Relaxed structures: PbFCl

One point defect at a time was put into PbFCl: F vacancy; Pb vacancy; H interstitial. The perfect cell has 24 atoms. Its lattice was held, and the atoms relaxed.

PbFCl (P4/nmm), relaxed in PBE (VASP):
{"group": "P4/nmm", "origin": 2, "cell": {"a": 4.143, "c": 7.37}, "sites": [["Cl", "2c", 0.25, 0.25, 0.6482], ["F", "2a", 0.25, 0.75, 0], ["Pb", "2c", 0.25, 0.25, 0.2054]]}

PbFCl (P4/nmm), relaxed in PBEsol (CP2K):
{"group": "P4/nmm", "origin": 2, "cell": {"a": 4.124, "c": 7.204}, "sites": [["Cl", "2c", 0.25, 0.25, 0.6465], ["F", "2a", 0.25, 0.75, 0], ["Pb", "2c", 0.25, 0.25, 0.2071]]}

A neutral F vacancy in PbFCl (P4/nmm), 24-atom cell, spin-polarized, relaxed in PBE (VASP):
23
Lattice="0 8.286 0 -8.286 0 0 4.143 4.143 7.3699" pbc="T T T"
F -0.004 4.17 0.015
Pb -6.227 8.422 1.405
Pb -2.096 4.141 1.518
Pb -2.102 8.264 1.509
Pb -6.213 4.264 1.57
Cl -4.182 2.06 2.573
Cl -0.012 2.055 2.577
Cl -4.155 6.186 2.575
Cl -0.011 6.19 2.601
Cl -2.088 4.131 4.788
Cl 2.047 4.132 4.764
Cl -2.083 8.247 4.791
Cl 2.043 8.274 4.789
Pb 0.122 6.216 5.795
Pb -0.002 10.333 5.847
Pb -4.164 10.327 5.855
Pb -4.007 6.202 5.959
F 0.028 4.138 7.35
F 2.08 6.201 7.367
F -0.02 8.266 7.367
F 2.049 10.335 7.367
F -2.084 10.366 7.367
F 4.073 12.358 7.367

A neutral Pb vacancy in PbFCl (P4/nmm), 24-atom cell, relaxed in PBE (VASP):
{"group": "I4mm", "cell": {"a": 8.286, "c": 14.74}, "sites": [["Cl", "2a", 0, 0, 0.4356], ["Cl", "2a", 0, 0, 0.9071], ["Cl", "4b", 0, 0.5, 0.4314], ["Cl", "8c", 0.2104, 0.2104, 0.0767], ["F", "8d", 0, 0.2264, 0.2459], ["F", "8d", 0, 0.2826, 0.7548], ["Pb", "2a", 0, 0, 0.1507], ["Pb", "4b", 0, 0.5, 0.1472], ["Pb", "8c", 0.2458, 0.2458, 0.8482]]}

A neutral Pb vacancy in PbFCl (P4/nmm), 24-atom cell, relaxed in PBEsol (CP2K):
{"group": "I4mm", "cell": {"a": 8.249, "c": 14.407}, "sites": [["Cl", "2a", 0, 0, 0.4393], ["Cl", "2a", 0, 0, 0.9134], ["Cl", "4b", 0, 0.5, 0.4312], ["Cl", "8c", 0.2155, 0.2155, 0.0747], ["F", "8d", 0, 0.2278, 0.2454], ["F", "8d", 0, 0.2801, 0.7555], ["Pb", "2a", 0, 0, 0.1456], ["Pb", "4b", 0, 0.5, 0.1468], ["Pb", "8c", 0.2464, 0.2464, 0.8489]]}

A neutral H interstitial in PbFCl (P4/nmm), 24-atom cell, relaxed in PBE (VASP):
25
Lattice="0 8.286 0 -8.286 0 0 4.143 4.143 7.3699" pbc="T T T"
F -4.151 0.034 0.027
F 0.008 0.032 0.028
F -6.213 6.301 0.011
F -6.216 2.104 0.068
F -2.071 2.127 0.093
F -4.171 4.16 0.077
F 0.029 4.166 0.069
Pb -6.217 4.232 1.531
Pb -6.212 8.306 1.523
Pb -2.077 4.077 1.739
Pb -2.069 8.333 1.653
Cl -4.109 2.091 2.644
Cl -0.033 2.092 2.642
Cl -4.123 6.282 2.643
Cl -0.019 6.285 2.641
Cl 2.07 4.159 4.82
Cl -2.071 4.267 4.792
Cl -2.071 8.359 4.821
Cl 2.071 8.37 4.891
Pb -3.953 10.551 5.738
Pb -0.186 10.56 5.73
Pb -4.157 6.31 6.011
Pb 0.013 6.312 6.01
H 2.07 9.271 6.375
F 2.069 10.01 7.119

A neutral H interstitial in PbFCl (P4/nmm), 24-atom cell, relaxed in PBEsol (CP2K):
25
Lattice="0 8.249 0 -8.249 0 0 4.1245 4.1245 7.2036" pbc="T T T"
F -4.134 0.029 0.039
F 0.01 0.026 0.037
F -4.137 4.184 0.047
F 0.012 4.188 0.044
F -6.184 6.271 0.031
F -6.189 2.104 0.069
F -2.061 2.118 0.087
Pb -6.184 4.203 1.525
Pb -6.188 8.291 1.514
Pb -2.066 8.291 1.576
Pb -2.057 4.076 1.701
Cl -4.108 2.089 2.573
Cl -0.017 2.091 2.572
Cl -4.105 6.243 2.604
Cl -0.02 6.241 2.603
Cl 2.063 4.143 4.721
Cl -2.063 4.256 4.707
Cl -2.061 8.304 4.702
Cl 2.062 8.33 4.767
Pb -3.943 10.475 5.633
Pb -0.182 10.478 5.63
Pb -4.131 6.274 5.837
Pb 0.006 6.275 5.838
H 2.06 9.212 6.22
F 2.059 9.979 6.96
